Relaxed structures: MgSiO3

One point defect at a time was put into MgSiO3: Mg vacancy; Si-on-Mg antisite; Si vacancy. The perfect cell has 40 atoms. Its lattice was held, and the atoms relaxed.

MgSiO3 (R3c), relaxed in r2SCAN+D3(BJ)-ATM:
{"group": "R3c", "cell": {"a": 4.82, "c": 12.39}, "sites": [["Mg", "6a", 0, 0, 0.3689], ["O", "18b", 0.0071, 0.403, 0.4104], ["Si", "6a", 0, 0, 0.1501]]}

A neutral Mg vacancy in MgSiO3 (R3c), 40-atom cell, spin-polarized, relaxed in r2SCAN:
{"group": "R3", "cell": {"a": 9.658, "c": 12.423}, "sites": [["Mg", "3a", 0, 0, 0.1301], ["Mg", "9b", 0.002, 0.5015, 0.6303], ["Mg", "9b", 0.0034, 0.5004, 0.1287], ["O", "9b", 0.0005, 0.2984, 0.5916], ["O", "9b", 0.0024, 0.7017, 0.0894], ["O", "9b", 0.0035, 0.2028, 0.0898], ["O", "9b", 0.0082, 0.7916, 0.5888], ["O", "9b", 0.0314, 0.869, 0.2566], ["O", "9b", 0.0325, 0.1664, 0.7606], ["O", "9b", 0.168, 0.1306, 0.924], ["O", "9b", 0.1713, 0.0382, 0.4236], ["Si", "3a", 0, 0, 0.3515], ["Si", "3a", 0, 0, 0.8367], ["Si", "9b", 0.0067, 0.501, 0.3505], ["Si", "9b", 0.1667, 0.3334, 0.1832]]}

A neutral Mg vacancy in MgSiO3 (R3c), 40-atom cell, spin-polarized, relaxed in PBEsol:
{"group": "R3", "cell": {"a": 9.692, "c": 12.419}, "sites": [["Mg", "3a", 0, 0, 0.1281], ["Mg", "9b", 0.0021, 0.5013, 0.6286], ["Mg", "9b", 0.0028, 0.5005, 0.1277], ["O", "9b", 0.0009, 0.2981, 0.5921], ["O", "9b", 0.003, 0.2035, 0.0903], ["O", "9b", 0.0033, 0.7025, 0.0895], ["O", "9b", 0.0073, 0.792, 0.5894], ["O", "9b", 0.0318, 0.8695, 0.2566], ["O", "9b", 0.0343, 0.1668, 0.7616], ["O", "9b", 0.1681, 0.1299, 0.9246], ["O", "9b", 0.1713, 0.038, 0.4235], ["Si", "3a", 0, 0, 0.351], ["Si", "3a", 0, 0, 0.8401], ["Si", "9b", 0.0064, 0.5018, 0.3495], ["Si", "9b", 0.1672, 0.8324, 0.1834]]}

A neutral Mg vacancy in MgSiO3 (R3c), 40-atom cell, spin-polarized, relaxed in r2SCAN+D3(BJ)-ATM:
{"group": "R3", "cell": {"a": 9.639, "c": 12.39}, "sites": [["Mg", "3a", 0, 0, 0.1298], ["Mg", "9b", 0.002, 0.5015, 0.63], ["Mg", "9b", 0.0032, 0.5004, 0.1285], ["O", "9b", 0.0006, 0.2985, 0.5917], ["O", "9b", 0.0024, 0.7017, 0.0895], ["O", "9b", 0.0035, 0.2028, 0.0899], ["O", "9b", 0.008, 0.792, 0.589], ["O", "9b", 0.0314, 0.8689, 0.2567], ["O", "9b", 0.0326, 0.1665, 0.7607], ["O", "9b", 0.1682, 0.1307, 0.9242], ["O", "9b", 0.1713, 0.0381, 0.4237], ["Si", "3a", 0, 0, 0.3513], ["Si", "3a", 0, 0, 0.837], ["Si", "9b", 0.0066, 0.5009, 0.3504], ["Si", "9b", 0.1667, 0.3336, 0.1831]]}

A neutral Si-on-Mg antisite in MgSiO3 (R3c), 40-atom cell, relaxed in r2SCAN:
{"group": "R3", "cell": {"a": 9.658, "c": 12.423}, "sites": [["Mg", "3a", 0, 0, 0.1342], ["Mg", "9b", 0.0025, 0.5032, 0.1299], ["Mg", "9b", 0.1666, 0.83, 0.9649], ["O", "9b", 0.0018, 0.2001, 0.0891], ["O", "9b", 0.0027, 0.7804, 0.593], ["O", "9b", 0.0033, 0.7057, 0.0913], ["O", "9b", 0.0065, 0.3043, 0.588], ["O", "9b", 0.0295, 0.1589, 0.7503], ["O", "9b", 0.0344, 0.8732, 0.2581], ["O", "9b", 0.1663, 0.1344, 0.921], ["O", "9b", 0.1728, 0.0381, 0.4237], ["Si", "3a", 0, 0, 0.3528], ["Si", "3a", 0, 0, 0.6356], ["Si", "3a", 0, 0, 0.8527], ["Si", "9b", 0.0019, 0.5011, 0.8511], ["Si", "9b", 0.1672, 0.8286, 0.6811]]}

A neutral Si-on-Mg antisite in MgSiO3 (R3c), 40-atom cell, relaxed in PBEsol:
{"group": "R3", "cell": {"a": 9.692, "c": 12.419}, "sites": [["Mg", "3a", 0, 0, 0.1328], ["Mg", "9b", 0.0016, 0.5025, 0.1288], ["Mg", "9b", 0.1662, 0.8305, 0.9635], ["O", "9b", 0.0024, 0.2006, 0.0898], ["O", "9b", 0.0025, 0.7825, 0.5933], ["O", "9b", 0.0036, 0.7058, 0.0916], ["O", "9b", 0.0062, 0.3036, 0.5888], ["O", "9b", 0.0305, 0.1602, 0.7519], ["O", "9b", 0.0341, 0.8729, 0.2585], ["O", "9b", 0.1671, 0.134, 0.9216], ["O", "9b", 0.1727, 0.0379, 0.4242], ["Si", "3a", 0, 0, 0.3526], ["Si", "3a", 0, 0, 0.6295], ["Si", "3a", 0, 0, 0.8511], ["Si", "9b", 0.0022, 0.5009, 0.8508], ["Si", "9b", 0.1674, 0.8295, 0.6817]]}

A neutral Si-on-Mg antisite in MgSiO3 (R3c), 40-atom cell, relaxed in r2SCAN+D3(BJ)-ATM:
{"group": "R3", "cell": {"a": 9.639, "c": 12.39}, "sites": [["Mg", "3a", 0, 0, 0.134], ["Mg", "9b", 0.0025, 0.5032, 0.1296], ["Mg", "9b", 0.1665, 0.83, 0.9646], ["O", "9b", 0.0019, 0.2001, 0.0893], ["O", "9b", 0.0026, 0.7805, 0.5932], ["O", "9b", 0.0033, 0.7057, 0.0915], ["O", "9b", 0.0066, 0.3044, 0.5881], ["O", "9b", 0.0294, 0.1589, 0.7504], ["O", "9b", 0.0344, 0.8732, 0.2583], ["O", "9b", 0.1663, 0.1344, 0.9211], ["O", "9b", 0.1729, 0.0381, 0.4238], ["Si", "3a", 0, 0, 0.3528], ["Si", "3a", 0, 0, 0.635], ["Si", "3a", 0, 0, 0.8524], ["Si", "9b", 0.002, 0.501, 0.851], ["Si", "9b", 0.1673, 0.8287, 0.6811]]}

A neutral Si vacancy in MgSiO3 (R3c), 40-atom cell, spin-polarized, relaxed in r2SCAN:
{"group": "R3", "cell": {"a": 9.658, "c": 12.423}, "sites": [["Mg", "3a", 0, 0, 0.1369], ["Mg", "3a", 0, 0, 0.6585], ["Mg", "9b", 0.1622, 0.3342, 0.4657], ["Mg", "9b", 0.1647, 0.3351, 0.9634], ["O", "9b", 0.0021, 0.8016, 0.591], ["O", "9b", 0.0026, 0.6976, 0.0956], ["O", "9b", 0.0088, 0.1942, 0.0823], ["O", "9b", 0.0285, 0.8668, 0.2559], ["O", "9b", 0.03, 0.1819, 0.7473], ["O", "9b", 0.031, 0.3591, 0.2486], ["O", "9b", 0.1716, 0.0369, 0.4217], ["O", "9b", 0.1762, 0.7081, 0.5915], ["Si", "3a", 0, 0, 0.3517], ["Si", "9b", 0.0009, 0.505, 0.8491], ["Si", "9b", 0.1663, 0.8267, 0.6888]]}

A neutral Si vacancy in MgSiO3 (R3c), 40-atom cell, spin-polarized, relaxed in PBEsol:
{"group": "R3", "cell": {"a": 9.692, "c": 12.419}, "sites": [["Mg", "3a", 0, 0, 0.1349], ["Mg", "3a", 0, 0, 0.6529], ["Mg", "9b", 0.0011, 0.4997, 0.6285], ["Mg", "9b", 0.1655, 0.3359, 0.4662], ["O", "9b", 0.0009, 0.6979, 0.0953], ["O", "9b", 0.0018, 0.802, 0.5902], ["O", "9b", 0.0095, 0.1979, 0.0865], ["O", "9b", 0.0291, 0.867, 0.257], ["O", "9b", 0.0292, 0.1813, 0.745], ["O", "9b", 0.031, 0.3611, 0.2515], ["O", "9b", 0.172, 0.0365, 0.4224], ["O", "9b", 0.1852, 0.7079, 0.5926], ["Si", "3a", 0, 0, 0.3518], ["Si", "9b", 0.0007, 0.5042, 0.8491], ["Si", "9b", 0.1681, 0.8266, 0.6858]]}

A neutral Si vacancy in MgSiO3 (R3c), 40-atom cell, spin-polarized, relaxed in r2SCAN+D3(BJ)-ATM:
{"group": "R3", "cell": {"a": 9.639, "c": 12.39}, "sites": [["Mg", "3a", 0, 0, 0.1367], ["Mg", "3a", 0, 0, 0.6576], ["Mg", "9b", 0.1631, 0.3344, 0.4656], ["Mg", "9b", 0.165, 0.3348, 0.9632], ["O", "9b", 0.002, 0.6977, 0.0953], ["O", "9b", 0.0023, 0.8018, 0.5909], ["O", "9b", 0.009, 0.195, 0.0831], ["O", "9b", 0.029, 0.867, 0.2563], ["O", "9b", 0.0296, 0.1814, 0.7473], ["O", "9b", 0.0308, 0.3598, 0.2495], ["O", "9b", 0.1717, 0.0369, 0.422], ["O", "9b", 0.1778, 0.7076, 0.5912], ["Si", "3a", 0, 0, 0.3518], ["Si", "9b", 0.0008, 0.5046, 0.849], ["Si", "9b", 0.1671, 0.8275, 0.6879]]}
